Relaxed structures: Bi2Se3

A uniaxial stress strained Bi2Se3 along [11-20]. Positive strain is tensile. The atoms and the rest of the lattice relaxed, so that the only stress is the imposed one.

Bi2Se3 (R-3m), relaxed in HSE06+D3 (VASP):
{"group": "R-3m", "cell": {"a": 4.133, "c": 29.511}, "sites": [["Bi", "6c", 0, 0, 0.3987], ["Se", "3a", 0, 0, 0], ["Se", "6c", 0, 0, 0.2159]]}

Bi2Se3 (R-3m), relaxed in rev-vdW-DF2 (VASP):
{"group": "R-3m", "cell": {"a": 4.173, "c": 28.829}, "sites": [["Bi", "6c", 0, 0, 0.4005], ["Se", "3a", 0, 0, 0], ["Se", "6c", 0, 0, 0.2114]]}

Bi2Se3 (R-3m), -1% uniaxial strain along [11-20], relaxed in HSE06+D3 (VASP):
{"group": "C2/m", "cell": {"a": 7.178, "b": 4.092, "c": 10.172, "beta": 103.94}, "sites": [["Bi", "4i", 0.1017, 0.5, 0.8041], ["Se", "2a", 0, 0, 0], ["Se", "4i", 0.216, 0, 0.6475]]}

Bi2Se3 (R-3m), -1% uniaxial strain along [11-20], relaxed in rev-vdW-DF2 (VASP):
{"group": "C2/m", "cell": {"a": 7.246, "b": 4.131, "c": 9.963, "beta": 104.38}, "sites": [["Bi", "4i", 0.0996, 0.5, 0.7987], ["Se", "2a", 0, 0, 0], ["Se", "4i", 0.2115, 0, 0.6343]]}

Bi2Se3 (R-3m), -1% uniaxial strain along [11-20], relaxed in r2SCAN+D3(BJ) (VASP):
{"group": "C2/m", "cell": {"a": 7.196, "b": 4.103, "c": 10.094, "beta": 104.11}, "sites": [["Bi", "4i", 0.1009, 0.5, 0.802], ["Se", "2a", 0, 0, 0], ["Se", "4i", 0.2143, 0, 0.6427]]}

Bi2Se3 (R-3m), -0.5% uniaxial strain along [11-20], relaxed in HSE06+D3 (VASP):
{"group": "C2/m", "cell": {"a": 7.169, "b": 4.113, "c": 10.147, "beta": 103.79}, "sites": [["Bi", "4i", 0.1016, 0.5, 0.8041], ["Se", "2a", 0, 0, 0], ["Se", "4i", 0.216, 0, 0.6476]]}

Bi2Se3 (R-3m), -0.5% uniaxial strain along [11-20], relaxed in rev-vdW-DF2 (VASP):
{"group": "C2/m", "cell": {"a": 7.237, "b": 4.152, "c": 9.935, "beta": 104.23}, "sites": [["Bi", "4i", 0.0995, 0.5, 0.7986], ["Se", "2a", 0, 0, 0], ["Se", "4i", 0.2114, 0, 0.6343]]}

Bi2Se3 (R-3m), -0.5% uniaxial strain along [11-20], relaxed in r2SCAN+D3(BJ) (VASP):
{"group": "C2/m", "cell": {"a": 7.187, "b": 4.123, "c": 10.067, "beta": 103.94}, "sites": [["Bi", "4i", 0.1008, 0.5, 0.8019], ["Se", "2a", 0, 0, 0], ["Se", "4i", 0.2143, 0, 0.6427]]}

Bi2Se3 (R-3m), +0.5% uniaxial strain along [11-20], relaxed in HSE06+D3 (VASP):
{"group": "C2/m", "cell": {"a": 7.15, "b": 4.154, "c": 10.095, "beta": 103.46}, "sites": [["Bi", "4i", 0.1013, 0.5, 0.8039], ["Se", "2a", 0, 0, 0], ["Se", "4i", 0.216, 0, 0.6477]]}

Bi2Se3 (R-3m), +0.5% uniaxial strain along [11-20], relaxed in rev-vdW-DF2 (VASP):
{"group": "C2/m", "cell": {"a": 7.218, "b": 4.194, "c": 9.879, "beta": 103.92}, "sites": [["Bi", "4i", 0.0994, 0.5, 0.7984], ["Se", "2a", 0, 0, 0], ["Se", "4i", 0.2114, 0, 0.6342]]}

Bi2Se3 (R-3m), +0.5% uniaxial strain along [11-20], relaxed in r2SCAN+D3(BJ) (VASP):
{"group": "C2/m", "cell": {"a": 7.167, "b": 4.165, "c": 10.014, "beta": 103.61}, "sites": [["Bi", "4i", 0.1005, 0.5, 0.8018], ["Se", "2a", 0, 0, 0], ["Se", "4i", 0.2143, 0, 0.6427]]}

Bi2Se3 (R-3m), +1% uniaxial strain along [11-20], relaxed in HSE06+D3 (VASP):
{"group": "C2/m", "cell": {"a": 7.141, "b": 4.175, "c": 10.076, "beta": 103.29}, "sites": [["Bi", "4i", 0.1013, 0.5, 0.804], ["Se", "2a", 0, 0, 0], ["Se", "4i", 0.2162, 0, 0.6479]]}

Bi2Se3 (R-3m), +1% uniaxial strain along [11-20], relaxed in rev-vdW-DF2 (VASP):
{"group": "C2/m", "cell": {"a": 7.208, "b": 4.214, "c": 9.852, "beta": 103.77}, "sites": [["Bi", "4i", 0.0994, 0.5, 0.7983], ["Se", "2a", 0, 0, 0], ["Se", "4i", 0.2113, 0, 0.6342]]}

Bi2Se3 (R-3m), +1% uniaxial strain along [11-20], relaxed in r2SCAN+D3(BJ) (VASP):
{"group": "C2/m", "cell": {"a": 7.158, "b": 4.185, "c": 9.988, "beta": 103.44}, "sites": [["Bi", "4i", 0.1005, 0.5, 0.8017], ["Se", "2a", 0, 0, 0], ["Se", "4i", 0.2143, 0, 0.6427]]}

Bi2Se3 (R-3m), +1% uniaxial strain along [11-20], other dimensions held, relaxed in HSE06+D3 (VASP):
{"group": "C2/m", "cell": {"a": 7.159, "b": 4.175, "c": 10.123, "beta": 103.64}, "sites": [["Bi", "4i", 0.1001, 0.5, 0.8045], ["Se", "2a", 0, 0, 0], ["Se", "4i", 0.2142, 0, 0.6491]]}

Bi2Se3 (R-3m), +1% uniaxial strain along [11-20], other dimensions held, relaxed in rev-vdW-DF2 (VASP):
{"group": "C2/m", "cell": {"a": 7.227, "b": 4.214, "c": 9.907, "beta": 104.07}, "sites": [["Bi", "4i", 0.0989, 0.5, 0.7989], ["Se", "2a", 0, 0, 0], ["Se", "4i", 0.2103, 0, 0.6356]]}

Bi2Se3 (R-3m), +1% uniaxial strain along [11-20], other dimensions held, relaxed in r2SCAN+D3(BJ) (VASP):
{"group": "C2/m", "cell": {"a": 7.178, "b": 4.185, "c": 10.042, "beta": 103.78}, "sites": [["Bi", "4i", 0.0999, 0.5, 0.8024], ["Se", "2a", 0, 0, 0], ["Se", "4i", 0.213, 0, 0.6442]]}
